Relaxed structures: ZnO

The amount of V in ZnO was varied, by putting it in place of one Zn atom in cells of 54, 32 and 16 atoms. In each cell the atoms and the lattice relaxed.

ZnO (Fm-3m), relaxed in optPBE-vdW (VASP):
{"group": "Fm-3m", "cell": {"a": 4.348}, "sites": [["O", "4b", 0, 0, 0.5], ["Zn", "4a", 0, 0, 0]]}

ZnO (Fm-3m), relaxed in r2SCANh (our DFT code):
{"group": "Fm-3m", "cell": {"a": 4.256}, "sites": [["O", "4b", 0, 0, 0.5], ["Zn", "4a", 0, 0, 0]]}

V substituting for Zn in ZnO (Fm-3m), 3.7% V, spin-polarized, relaxed in r2SCAN (our DFT code):
{"group": "Fm-3m", "cell": {"a": 12.814}, "sites": [["O", "4b", 0, 0, 0.5], ["O", "24e", 0, 0, 0.1675], ["O", "32f", 0.1666, 0.1666, 0.1666], ["O", "48i", 0, 0.1666, 0.3334], ["V", "4a", 0, 0, 0], ["Zn", "24e", 0, 0, 0.3334], ["Zn", "32f", 0.1667, 0.1667, 0.3333], ["Zn", "48h", 0, 0.167, 0.167]]}

V substituting for Zn in ZnO (Fm-3m), 3.7% V, spin-polarized, relaxed in PBEsol (our DFT code):
{"group": "Fm-3m", "cell": {"a": 12.819}, "sites": [["O", "4b", 0, 0, 0.5], ["O", "24e", 0, 0, 0.1622], ["O", "32f", 0.1664, 0.1664, 0.1664], ["O", "48i", 0, 0.1663, 0.3337], ["V", "4a", 0, 0, 0], ["Zn", "24e", 0, 0, 0.3338], ["Zn", "32f", 0.1668, 0.1668, 0.3332], ["Zn", "48h", 0, 0.1675, 0.1675]]}

V substituting for Zn in ZnO (Fm-3m), 3.7% V, spin-polarized, relaxed in optPBE-vdW (VASP):
{"group": "Fm-3m", "cell": {"a": 13.065}, "sites": [["O", "4b", 0, 0, 0.5], ["O", "24e", 0, 0, 0.1617], ["O", "32f", 0.1664, 0.1664, 0.1664], ["O", "48i", 0, 0.1663, 0.3337], ["V", "4a", 0, 0, 0], ["Zn", "24e", 0, 0, 0.3339], ["Zn", "32f", 0.1668, 0.1668, 0.3332], ["Zn", "48h", 0, 0.1675, 0.1675]]}

V substituting for Zn in ZnO (Fm-3m), 6.25% V, spin-polarized, relaxed in r2SCAN (our DFT code):
{"group": "Im-3m", "cell": {"a": 8.547}, "sites": [["O", "8c", 0.25, 0.25, 0.25], ["O", "12d", 0, 0.25, 0.5], ["O", "12e", 0, 0, 0.2513], ["V", "2a", 0, 0, 0], ["Zn", "6b", 0, 0, 0.5], ["Zn", "24h", 0, 0.2505, 0.2505]]}

V substituting for Zn in ZnO (Fm-3m), 6.25% V, spin-polarized, relaxed in PBEsol (our DFT code):
{"group": "Im-3m", "cell": {"a": 8.548}, "sites": [["O", "8c", 0.25, 0.25, 0.25], ["O", "12d", 0, 0.25, 0.5], ["O", "12e", 0, 0, 0.246], ["V", "2a", 0, 0, 0], ["Zn", "6b", 0, 0, 0.5], ["Zn", "24h", 0, 0.2506, 0.2506]]}

V substituting for Zn in ZnO (Fm-3m), 6.25% V, spin-polarized, relaxed in optPBE-vdW (VASP):
{"group": "Im-3m", "cell": {"a": 8.712}, "sites": [["O", "8c", 0.25, 0.25, 0.25], ["O", "12d", 0, 0.25, 0.5], ["O", "12e", 0, 0, 0.2452], ["V", "2a", 0, 0, 0], ["Zn", "6b", 0, 0, 0.5], ["Zn", "24h", 0, 0.2506, 0.2506]]}

V substituting for Zn in ZnO (Fm-3m), 12.5% V, spin-polarized, relaxed in r2SCAN (our DFT code):
{"group": "Fm-3m", "cell": {"a": 8.558}, "sites": [["O", "8c", 0.25, 0.25, 0.25], ["O", "24e", 0, 0, 0.2514], ["V", "4a", 0, 0, 0], ["Zn", "4b", 0, 0, 0.5], ["Zn", "24d", 0, 0.25, 0.25]]}

V substituting for Zn in ZnO (Fm-3m), 12.5% V, spin-polarized, relaxed in PBEsol (our DFT code):
{"group": "Fm-3m", "cell": {"a": 8.554}, "sites": [["O", "8c", 0.25, 0.25, 0.25], ["O", "24e", 0, 0, 0.2489], ["V", "4a", 0, 0, 0], ["Zn", "4b", 0, 0, 0.5], ["Zn", "24d", 0, 0.25, 0.25]]}

V substituting for Zn in ZnO (Fm-3m), 12.5% V, spin-polarized, relaxed in optPBE-vdW (VASP):
{"group": "Fm-3m", "cell": {"a": 8.717}, "sites": [["O", "8c", 0.25, 0.25, 0.25], ["O", "24e", 0, 0, 0.2485], ["V", "4a", 0, 0, 0], ["Zn", "4b", 0, 0, 0.5], ["Zn", "24d", 0, 0.25, 0.25]]}
